Relaxed structures: Mo3Al2C

In Mo3Al2C, one Mo atom in 12 was replaced by V, Nb or W. All runs used one cell of 24 atoms, in which the atoms and the lattice relaxed.

Mo3Al2C (P4132), relaxed in HSE06:
{"group": "P4_132", "cell": {"a": 6.816}, "sites": [["Al", "8c", 0.0661, 0.0661, 0.0661], ["C", "4a", 0.125, 0.625, 0.875], ["Mo", "12d", 0.0491, 0.875, 0.7009]]}

Mo3Al2C (P4132), relaxed in HISS:
{"group": "P4_132", "cell": {"a": 6.792}, "sites": [["Al", "8c", 0.0659, 0.0659, 0.0659], ["C", "4a", 0.125, 0.625, 0.875], ["Mo", "12d", 0.0495, 0.875, 0.7005]]}

V substituting for Mo in Mo3Al2C (P4132), 1 in 12, relaxed in r2SCAN:
24
Lattice="6.8697 -0.0242 0.0242 -0.0242 6.8212 0.0287 0.0242 0.0287 6.8212" pbc="T T T"
Mo 5.97 4.776 0.351
Al 0.458 0.472 0.471
C 4.275 5.987 0.923
Mo 1.334 3.106 0.962
Al 5.606 2.144 1.27
Mo 3.111 0.882 1.392
Mo 3.782 4.176 2.049
Al 1.247 5.588 2.204
C 2.54 2.5 2.628
Mo 5.465 6.485 2.639
Al 6.395 3.855 2.983
V 0.865 1.372 3.076
Mo 4.3 2.047 3.775
Al 2.969 6.363 3.901
C 6.059 0.899 4.229
Mo 1.98 3.743 4.235
Al 4.69 4.668 4.683
Mo 0.371 6.079 4.839
Mo 6.619 2.507 5.472
Al 2.204 1.255 5.583
Mo 4.817 0.32 5.905
C 0.865 4.285 5.989
Al 3.909 2.955 6.396
Mo 2.606 5.444 6.533

V substituting for Mo in Mo3Al2C (P4132), 1 in 12, relaxed in PBEsol:
24
Lattice="6.8347 -0.022 0.022 -0.022 6.7911 0.0264 0.022 0.0264 6.7911" pbc="T T T"
Mo 5.945 4.759 0.347
Al 0.452 0.465 0.466
C 4.255 5.96 0.914
Mo 1.33 3.091 0.95
Al 5.574 2.131 1.268
Mo 3.1 0.881 1.384
Mo 3.759 4.163 2.035
Al 1.246 5.56 2.188
C 2.528 2.492 2.613
Mo 5.433 6.456 2.626
Al 6.368 3.832 2.973
V 0.86 1.369 3.066
Mo 4.277 2.036 3.755
Al 2.958 6.34 3.876
C 6.027 0.894 4.21
Mo 1.973 3.726 4.217
Al 4.673 4.649 4.665
Mo 0.367 6.045 4.815
Mo 6.581 2.499 5.444
Al 2.186 1.254 5.551
Mo 4.795 0.316 5.881
C 0.86 4.263 5.96
Al 3.881 2.946 6.368
Mo 2.588 5.419 6.504

V substituting for Mo in Mo3Al2C (P4132), 1 in 12, relaxed in HSE06 (doubtful: the cells may differ in a second way, such as a distortion that only some of them made, so their differences needn't come from the stated change):
24
Lattice="6.8587 -0.0362 0.0362 -0.0363 6.7775 0.0466 0.0363 0.0466 6.7775" pbc="T T T"
Mo 5.919 4.743 0.351
Al 0.452 0.469 0.465
Mo 1.323 3.106 1.001
C 4.259 5.957 0.954
Al 5.599 2.121 1.272
Mo 3.109 0.888 1.397
Mo 3.787 4.106 2.058
Al 1.245 5.551 2.208
C 2.53 2.473 2.642
Mo 5.447 6.447 2.663
V 0.866 1.346 3.038
Al 6.371 3.824 2.98
Mo 4.296 2.049 3.777
Al 2.956 6.322 3.896
C 6.061 0.914 4.201
Mo 1.925 3.727 4.196
Al 4.677 4.652 4.67
Mo 0.374 6.086 4.845
Mo 6.666 2.468 5.455
Al 2.221 1.252 5.551
Mo 4.804 0.33 5.834
C 0.866 4.282 5.973
Al 3.915 2.942 6.38
Mo 2.637 5.4 6.518

V substituting for Mo in Mo3Al2C (P4132), 1 in 12, relaxed in HISS (doubtful: the cells may differ in a second way, such as a distortion that only some of them made, so their differences needn't come from the stated change):
24
Lattice="6.8425 -0.0388 0.0388 -0.0389 6.7493 0.0475 0.0389 0.0475 6.7493" pbc="T T T"
Mo 5.886 4.721 0.353
Al 0.45 0.465 0.458
Mo 1.319 3.092 0.99
C 4.247 5.941 0.963
Al 5.58 2.106 1.265
Mo 3.085 0.888 1.394
Mo 3.777 4.084 2.056
Al 1.241 5.522 2.197
C 2.519 2.463 2.637
Mo 5.448 6.419 2.659
V 0.865 1.334 3.019
Al 6.354 3.803 2.968
Mo 4.286 2.038 3.762
Al 2.954 6.29 3.877
C 6.054 0.913 4.187
Mo 1.922 3.711 4.188
Al 4.666 4.629 4.652
Mo 0.372 6.054 4.824
Mo 6.651 2.464 5.435
Al 2.219 1.244 5.527
Mo 4.795 0.332 5.808
C 0.865 4.278 5.963
Al 3.907 2.928 6.353
Mo 2.648 5.379 6.492

Nb substituting for Mo in Mo3Al2C (P4132), 1 in 12, relaxed in r2SCAN (doubtful: the cells may differ in a second way, such as a distortion that only some of them made, so their differences needn't come from the stated change):
24
Lattice="6.8514 -0.0024 0.0024 -0.0024 6.8859 -0.0207 0.0024 -0.0207 6.8859" pbc="T T T"
Mo 6.102 4.843 0.302
Al 0.467 0.47 0.469
C 4.28 5.928 0.751
Mo 1.405 3.124 0.904
Al 5.6 2.202 1.259
Mo 3.077 0.756 1.411
Mo 3.729 4.422 2.078
Al 1.244 5.628 2.177
C 2.675 2.575 2.493
Mo 5.486 6.567 2.465
Al 6.363 3.935 2.977
Nb 0.857 1.406 3.133
Mo 4.283 2.028 3.757
Al 2.963 6.415 3.911
Mo 2.043 3.768 4.234
C 5.89 0.763 4.304
Al 4.672 4.706 4.722
Mo 0.307 6.062 4.831
Mo 6.523 2.504 5.498
Al 2.202 1.248 5.665
C 0.857 4.204 5.932
Mo 4.836 0.348 6.151
Al 3.894 2.993 6.435
Mo 2.461 5.458 6.552

Nb substituting for Mo in Mo3Al2C (P4132), 1 in 12, relaxed in PBEsol (doubtful: the cells may differ in a second way, such as a distortion that only some of them made, so their differences needn't come from the stated change):
24
Lattice="6.8212 -0.0011 0.0011 -0.0012 6.852 -0.0209 0.0012 -0.0209 6.852" pbc="T T T"
Mo 6.067 4.82 0.301
Al 0.462 0.465 0.463
C 4.262 5.908 0.754
Mo 1.396 3.11 0.891
Al 5.568 2.188 1.255
Mo 3.064 0.758 1.403
Mo 3.714 4.388 2.062
Al 1.243 5.597 2.163
C 2.653 2.564 2.486
Mo 5.462 6.536 2.457
Al 6.34 3.91 2.968
Nb 0.853 1.398 3.117
Mo 4.264 2.013 3.733
Al 2.958 6.387 3.886
Mo 2.033 3.748 4.214
C 5.874 0.766 4.284
Al 4.657 4.688 4.703
Mo 0.309 6.024 4.808
Mo 6.494 2.495 5.467
Al 2.187 1.248 5.63
C 0.853 4.19 5.909
Mo 4.813 0.342 6.108
Al 3.87 2.983 6.407
Mo 2.459 5.433 6.518

Nb substituting for Mo in Mo3Al2C (P4132), 1 in 12, relaxed in HSE06 (doubtful: the cells may differ in a second way, such as a distortion that only some of them made, so their differences needn't come from the stated change):
24
Lattice="6.8014 -0.0087 0.0087 -0.0088 6.8612 -0.0187 0.0088 -0.0187 6.8612" pbc="T T T"
Mo 6.074 4.825 0.286
Al 0.467 0.471 0.472
C 4.244 5.888 0.739
Mo 1.397 3.121 0.92
Al 5.561 2.194 1.27
Mo 3.062 0.736 1.4
Mo 3.697 4.435 2.093
Al 1.229 5.611 2.174
Mo 5.435 6.531 2.448
C 2.679 2.557 2.467
Al 6.311 3.917 2.979
Nb 0.852 1.402 3.124
Mo 4.253 2.017 3.748
Al 2.936 6.4 3.906
Mo 2.025 3.757 4.191
C 5.827 0.736 4.287
Al 4.636 4.701 4.727
Mo 0.299 6.059 4.825
Mo 6.481 2.46 5.488
Al 2.195 1.248 5.648
C 0.852 4.167 5.889
Mo 4.809 0.362 6.166
Al 3.87 2.996 6.432
Mo 2.423 5.416 6.537

Nb substituting for Mo in Mo3Al2C (P4132), 1 in 12, relaxed in HISS (doubtful: the cells may differ in a second way, such as a distortion that only some of them made, so their differences needn't come from the stated change):
24
Lattice="6.7745 -0.0096 0.0096 -0.0097 6.8401 -0.0206 0.0097 -0.0206 6.8401" pbc="T T T"
Mo 6.062 4.807 0.278
Al 0.466 0.47 0.471
C 4.227 5.855 0.722
Mo 1.393 3.114 0.929
Al 5.537 2.187 1.27
Mo 3.056 0.73 1.386
Mo 3.682 4.435 2.091
Al 1.222 5.594 2.167
Mo 5.407 6.499 2.436
C 2.685 2.544 2.451
Al 6.287 3.906 2.968
Nb 0.849 1.397 3.115
Mo 4.236 2.02 3.747
Al 2.926 6.383 3.894
Mo 2.023 3.743 4.175
C 5.788 0.724 4.271
Al 4.618 4.689 4.714
Mo 0.296 6.051 4.811
Mo 6.45 2.448 5.47
Al 2.186 1.241 5.633
C 0.849 4.14 5.857
Mo 4.791 0.364 6.162
Al 3.855 2.987 6.416
Mo 2.401 5.391 6.514

W substituting for Mo in Mo3Al2C (P4132), 1 in 12, relaxed in PBEsol:
24
Lattice="6.8275 -0.0056 0.0056 -0.0056 6.8196 0.0008 0.0056 0.0008 6.8196" pbc="T T T"
Mo 5.961 4.773 0.326
Al 0.449 0.452 0.454
Mo 1.366 3.091 0.877
C 4.263 5.961 0.854
Al 5.569 2.153 1.258
Mo 3.071 0.823 1.392
Mo 3.74 4.27 2.045
Al 1.255 5.567 2.159
Mo 5.46 6.5 2.536
C 2.571 2.549 2.553
Al 6.366 3.865 2.962
W 0.855 1.375 3.081
Mo 4.269 2.031 3.742
Al 2.963 6.366 3.866
Mo 2.022 3.737 4.248
C 5.966 0.842 4.261
Al 4.668 4.664 4.67
Mo 0.338 5.99 4.798
Mo 6.515 2.536 5.448
Al 2.171 1.251 5.577
Mo 4.797 0.333 5.981
C 0.855 4.258 5.964
Al 3.869 2.958 6.375
Mo 2.57 5.433 6.486

W substituting for Mo in Mo3Al2C (P4132), 1 in 12, relaxed in HISS (doubtful: the cells may differ in a second way, such as a distortion that only some of them made, so their differences needn't come from the stated change):
24
Lattice="6.7674 -0.0124 0.0124 -0.0124 6.8136 -0.0122 0.0124 -0.0122 6.8136" pbc="T T T"
Mo 6.052 4.781 0.311
Al 0.464 0.47 0.475
C 4.22 5.839 0.735
Mo 1.375 3.087 0.93
Al 5.529 2.169 1.275
Mo 3.043 0.727 1.392
Mo 3.672 4.393 2.082
Al 1.221 5.579 2.168
Mo 5.41 6.483 2.437
C 2.636 2.51 2.48
Al 6.293 3.876 2.966
W 0.849 1.378 3.087
Mo 4.233 2.029 3.751
Al 2.924 6.366 3.878
C 5.83 0.758 4.232
Mo 2.016 3.731 4.166
Al 4.625 4.679 4.701
Mo 0.311 6.034 4.784
Mo 6.449 2.444 5.453
Al 2.173 1.244 5.598
C 0.849 4.15 5.859
Mo 4.793 0.36 6.115
Al 3.841 2.979 6.401
Mo 2.401 5.403 6.491
